Computed properties of Mg2LuAu2Ga2 (R-3m)

This crystal was derived from Mg2ScAu2Ga2 (R-3m) by replacing Sc by Lu.

r2SCAN: meta-GGA DFT (VASP), gave the structure
PET-OMat-S: machine-learned potential, relaxed for itself

Computing times, on virtual CPUs of a shared Intel Xeon server
Method | k-points | One run
r2SCAN (VASP) | 9×9×9 | not given
r2SCAN (GPAW) | 9×9×9 | 14 min on 8 CPUs
MS2 (VASP) | 9×9×9 | not given
PET-OMat-S | n/a | under 1 s on 1 CPU
One run is the wall time to compute the 7-atom cell from scratch, at fixed geometry with those k-points, plus any analysis of its bands, orbitals and charges, which differs between methods.

The density of states is a broadened average over interpolated bands, and can be 20% or more from the value at the Fermi level itself.

Method | Formation energy (eV/atom) | Volume per atom (Å³) | Bulk modulus (GPa) | Density of states at E_F (states/eV per atom)
r2SCAN | −0.585 | 19.26 | n/a | 0.40
PET-OMat-S | −0.538 | 19.70 | 73 | n/a

It has no band gap in r2SCAN.

At 0 K, PET-OMat-S finds a vibration that is very soft or unstable.

data_Mg2LuAu2Ga2
_symmetry_space_group_name_H-M 'R-3m'
_symmetry_Int_Tables_number 166
_cell_length_a 4.447
_cell_length_b 4.447
_cell_length_c 23.616
_cell_angle_alpha 90
_cell_angle_beta 90
_cell_angle_gamma 120
loop_
_atom_site_label
_atom_site_fract_x
_atom_site_fract_y
_atom_site_fract_z
Mg1 0 0 0.1332
Lu1 0 0 0
Ga1 0 0 0.3987
Au1 0 0 0.2526